Relaxed structures: TaNbP2

A uniaxial stress strained TaNbP2 along [010]. Positive strain is tensile. Indices refer to the conventional cell of the ordered crystal (Imm2). On the tetragonal axes of the simpler crystal in which Nb and Ta aren't told apart, [010] is of the type <100>. The atoms and the rest of the lattice relaxed, so that the only stress is the imposed one.

TaNbP2 (Imm2), +0.75% uniaxial strain along [010], relaxed in PBE (GPAW):
{"group": "Imm2", "cell": {"a": 3.326, "b": 3.373, "c": 11.402}, "sites": [["Nb", "2a", 0, 0, 0.9152], ["P", "2a", 0, 0, 0.3327], ["P", "2b", 0, 0.5, 0.583], ["Ta", "2b", 0, 0.5, 0.166]]}

TaNbP2 (Imm2), +1.5% uniaxial strain along [010], relaxed in PBE (GPAW):
{"group": "Imm2", "cell": {"a": 3.315, "b": 3.398, "c": 11.382}, "sites": [["Nb", "2a", 0, 0, 0.9167], ["P", "2a", 0, 0, 0.3344], ["P", "2b", 0, 0.5, 0.585], ["Ta", "2b", 0, 0.5, 0.1677]]}

TaNbP2 (Imm2), +2.25% uniaxial strain along [010], relaxed in PBE (GPAW):
{"group": "Imm2", "cell": {"a": 3.306, "b": 3.424, "c": 11.359}, "sites": [["Nb", "2a", 0, 0, 0.9148], ["P", "2a", 0, 0, 0.3326], ["P", "2b", 0, 0.5, 0.5836], ["Ta", "2b", 0, 0.5, 0.166]]}

TaNbP2 (Imm2), +2.25% uniaxial strain along [010], other dimensions held, relaxed in PBE (GPAW):
{"group": "Imm2", "cell": {"a": 3.334, "b": 3.424, "c": 11.427}, "sites": [["Nb", "2a", 0, 0, 0.915], ["P", "2a", 0, 0, 0.3326], ["P", "2b", 0, 0.5, 0.5834], ["Ta", "2b", 0, 0.5, 0.166]]}
